Relaxed structures: Cd5Se3Te2

In Cd5Se3Te2, every Cd atom was replaced by Zn or Hg. Each began in the structure of Cd5Se3Te2, and the atoms and the lattice relaxed within its symmetry.

Cd5Se3Te2 (R3m), relaxed in r2SCAN:
{"group": "R3m", "cell": {"a": 4.458, "c": 54.595}, "sites": [["Cd", "3a", 0, 0, 0.0017], ["Cd", "3a", 0, 0, 0.1999], ["Cd", "3a", 0, 0, 0.3984], ["Cd", "3a", 0, 0, 0.5967], ["Cd", "3a", 0, 0, 0.8034], ["Se", "3a", 0, 0, 0.0503], ["Se", "3a", 0, 0, 0.2486], ["Se", "3a", 0, 0, 0.852], ["Te", "3a", 0, 0, 0.4503], ["Te", "3a", 0, 0, 0.6486]]}

Cd5Se3Te2 (R3m), relaxed in PBEsol:
{"group": "R3m", "cell": {"a": 4.417, "c": 54.087}, "sites": [["Cd", "3a", 0, 0, 0.1966], ["Cd", "3a", 0, 0, 0.4032], ["Cd", "3a", 0, 0, 0.6016], ["Cd", "3a", 0, 0, 0.8001], ["Cd", "3a", 0, 0, 0.9983], ["Se", "3a", 0, 0, 0.1481], ["Se", "3a", 0, 0, 0.7513], ["Se", "3a", 0, 0, 0.9497], ["Te", "3a", 0, 0, 0.3514], ["Te", "3a", 0, 0, 0.5497]]}

Zn5Se3Te2 (R3m), relaxed in PBEsol:
{"group": "R3m", "cell": {"a": 4.111, "c": 50.305}, "sites": [["Se", "3a", 0, 0, 0.1482], ["Se", "3a", 0, 0, 0.7515], ["Se", "3a", 0, 0, 0.9498], ["Te", "3a", 0, 0, 0.3512], ["Te", "3a", 0, 0, 0.5495], ["Zn", "3a", 0, 0, 0.1965], ["Zn", "3a", 0, 0, 0.4033], ["Zn", "3a", 0, 0, 0.6017], ["Zn", "3a", 0, 0, 0.8001], ["Zn", "3a", 0, 0, 0.9982]]}

Zn5Se3Te2 (R3m), relaxed in HSE06:
{"group": "R3m", "cell": {"a": 4.161, "c": 50.941}, "sites": [["Se", "3a", 0, 0, 0.1482], ["Se", "3a", 0, 0, 0.7515], ["Se", "3a", 0, 0, 0.9499], ["Te", "3a", 0, 0, 0.3511], ["Te", "3a", 0, 0, 0.5495], ["Zn", "3a", 0, 0, 0.1966], ["Zn", "3a", 0, 0, 0.4033], ["Zn", "3a", 0, 0, 0.6016], ["Zn", "3a", 0, 0, 0.8001], ["Zn", "3a", 0, 0, 0.9982]]}

Hg5Se3Te2 (R3m), relaxed in PBEsol:
{"group": "R3m", "cell": {"a": 4.446, "c": 54.445}, "sites": [["Hg", "3a", 0, 0, 0.1968], ["Hg", "3a", 0, 0, 0.4029], ["Hg", "3a", 0, 0, 0.6014], ["Hg", "3a", 0, 0, 0.8002], ["Hg", "3a", 0, 0, 0.9984], ["Se", "3a", 0, 0, 0.1483], ["Se", "3a", 0, 0, 0.7513], ["Se", "3a", 0, 0, 0.9498], ["Te", "3a", 0, 0, 0.3512], ["Te", "3a", 0, 0, 0.5497]]}

Hg5Se3Te2 (R3m), relaxed in HSE06:
{"group": "R3m", "cell": {"a": 4.482, "c": 54.816}, "sites": [["Hg", "3a", 0, 0, 0.0015], ["Hg", "3a", 0, 0, 0.1998], ["Hg", "3a", 0, 0, 0.3987], ["Hg", "3a", 0, 0, 0.5973], ["Hg", "3a", 0, 0, 0.803], ["Se", "3a", 0, 0, 0.0501], ["Se", "3a", 0, 0, 0.2487], ["Se", "3a", 0, 0, 0.8515], ["Te", "3a", 0, 0, 0.4504], ["Te", "3a", 0, 0, 0.6489]]}

Hg5Se3Te2 (R3m), held on the lattice of Cd5Se3Te2, relaxed in r2SCAN:
{"group": "R3m", "cell": {"a": 4.458, "c": 54.598}, "sites": [["Hg", "3a", 0, 0, 0.1968], ["Hg", "3a", 0, 0, 0.4029], ["Hg", "3a", 0, 0, 0.6014], ["Hg", "3a", 0, 0, 0.8003], ["Hg", "3a", 0, 0, 0.9984], ["Se", "3a", 0, 0, 0.1483], ["Se", "3a", 0, 0, 0.7513], ["Se", "3a", 0, 0, 0.9498], ["Te", "3a", 0, 0, 0.3512], ["Te", "3a", 0, 0, 0.5497]]}

Hg5Se3Te2 (R3m), held on the lattice of Cd5Se3Te2, relaxed in PBEsol:
{"group": "R3m", "cell": {"a": 4.417, "c": 54.087}, "sites": [["Hg", "3a", 0, 0, 0.1968], ["Hg", "3a", 0, 0, 0.4029], ["Hg", "3a", 0, 0, 0.6014], ["Hg", "3a", 0, 0, 0.8003], ["Hg", "3a", 0, 0, 0.9983], ["Se", "3a", 0, 0, 0.1482], ["Se", "3a", 0, 0, 0.7513], ["Se", "3a", 0, 0, 0.9498], ["Te", "3a", 0, 0, 0.3513], ["Te", "3a", 0, 0, 0.5497]]}

Hg5Se3Te2 (R3m), held on the lattice of Cd5Se3Te2, relaxed in HSE06:
{"group": "R3m", "cell": {"a": 4.463, "c": 54.702}, "sites": [["Hg", "3a", 0, 0, 0.197], ["Hg", "3a", 0, 0, 0.4027], ["Hg", "3a", 0, 0, 0.6012], ["Hg", "3a", 0, 0, 0.8002], ["Hg", "3a", 0, 0, 0.9984], ["Se", "3a", 0, 0, 0.1485], ["Se", "3a", 0, 0, 0.7513], ["Se", "3a", 0, 0, 0.9499], ["Te", "3a", 0, 0, 0.3511], ["Te", "3a", 0, 0, 0.5497]]}
